Monoclinic Sr4Zn2As2BiSb from first principles

Sr4Zn2As2BiSb was built from Sr2ZnAsBi (Cmc21) by replacing 50% of the Bi by Sb in an ordered pattern.

Method
The geometry is from PBEsol (VASP, 450 eV cutoff) under symmetry constraints. Single-point runs followed with the hybrid HSE06 (VASP). Values from the machine-learned potential PET-OMat-S+D3(BJ) follow a separate relaxation.

Computing times, on virtual CPUs of a shared Intel Xeon server
Method | k-points | One run
PBEsol (VASP) | 6×3×6 | not given
r2SCAN (GPAW) | 6×3×6 | 20 min on 8 CPUs
r2SCAN0 (VASP) | 3×2×3 | not given
HSE06 (VASP) | 3×2×3 | not given
PET-OMat-S+D3(BJ) | n/a | under 1 s on 1 CPU
One run is the wall time to compute the 10-atom cell from scratch, at fixed geometry with those k-points, plus any analysis of its bands, orbitals and charges, which differs between methods.

Spin-orbit coupling is left out of the properties listed below, though the crystal holds Bi and Sb.

Structure
The crystal is monoclinic, Cm (No. 8), with a = 18.408 Å, b = 4.423 Å, c = 7.268 Å, β = 90.1°. Its sites are Zn 2a (0.6237, 0, 0.599), 2a (0.3741, 0, 0.098); As 2a (0.5712, 0, 0.292), 2a (0.4288, 0, 0.792); Sr 2a (0.9883, 0, 0.518), 2a (0.0103, 0, 0.021), 2a (0.8074, 0, 0.768), 2a (0.1946, 0, 0.276); Sb 2a (0.8344, 0, 0.268); Bi 2a (0.1671, 0, 0.779).

Stability
At 0 K, PBEsol finds no imaginary vibration at the zone centre.

Properties
Property | Method and value
Band gap (eV) | PBEsol gives 0.06, HSE06 gives 0.65
Formation energy (eV/atom) | PBEsol gives −0.858, PET-OMat-S+D3(BJ) gives −0.847
Volume per atom (Å³) | PBEsol gives 29.58, PET-OMat-S+D3(BJ) gives 29.61
Bulk modulus (GPa) | PBEsol gives 37, PET-OMat-S+D3(BJ) gives 37

r2SCAN0 typically makes a semiconductor's gap 0.7 eV too wide. The hybrid r2SCAN0 in the program VASP disagrees on the band gap, giving 1.52 eV.